Relaxed structures: LuH2

In LuH2, every Lu atom was replaced by Sc, Cr or La. Each began in the structure of LuH2, and the atoms and the lattice relaxed within its symmetry.

LuH2 (Fm-3m), relaxed in LDA (GPAW):
{"group": "Fm-3m", "cell": {"a": 4.909}, "sites": [["H", "8c", 0.25, 0.25, 0.25], ["Lu", "4a", 0, 0, 0]]}

ScH2 (Fm-3m), relaxed in LDA (GPAW):
{"group": "Fm-3m", "cell": {"a": 4.679}, "sites": [["H", "8c", 0.25, 0.25, 0.25], ["Sc", "4a", 0, 0, 0]]}

CrH2 (Fm-3m), spin-polarized, not the ground state, relaxed in PBEsol (VASP):
{"group": "Fm-3m", "cell": {"a": 4.044}, "sites": [["Cr", "4a", 0, 0, 0], ["H", "8c", 0.25, 0.25, 0.25]]}

CrH2 (Fm-3m), spin-polarized, not the ground state, relaxed in LDA (GPAW):
{"group": "Fm-3m", "cell": {"a": 4.01}, "sites": [["Cr", "4a", 0, 0, 0], ["H", "8c", 0.25, 0.25, 0.25]]}

CrH2 (Fm-3m), spin-polarized, not the ground state, relaxed in r2SCAN (GPAW) (doubtful):
{"group": "Fm-3m", "cell": {"a": 4.342}, "sites": [["Cr", "4a", 0, 0, 0], ["H", "8c", 0.25, 0.25, 0.25]]}

LaH2 (Fm-3m), relaxed in LDA (GPAW):
{"group": "Fm-3m", "cell": {"a": 5.558}, "sites": [["H", "8c", 0.25, 0.25, 0.25], ["La", "4a", 0, 0, 0]]}

ScH2 (Fm-3m), held on the lattice of LuH2, relaxed in PBEsol (VASP):
{"group": "Fm-3m", "cell": {"a": 4.963}, "sites": [["H", "8c", 0.25, 0.25, 0.25], ["Sc", "4a", 0, 0, 0]]}

ScH2 (Fm-3m), held on the lattice of LuH2, relaxed in LDA (GPAW):
{"group": "Fm-3m", "cell": {"a": 4.909}, "sites": [["H", "8c", 0.25, 0.25, 0.25], ["Sc", "4a", 0, 0, 0]]}

ScH2 (Fm-3m), held on the lattice of LuH2, relaxed in r2SCAN (GPAW):
{"group": "Fm-3m", "cell": {"a": 4.991}, "sites": [["H", "8c", 0.25, 0.25, 0.25], ["Sc", "4a", 0, 0, 0]]}
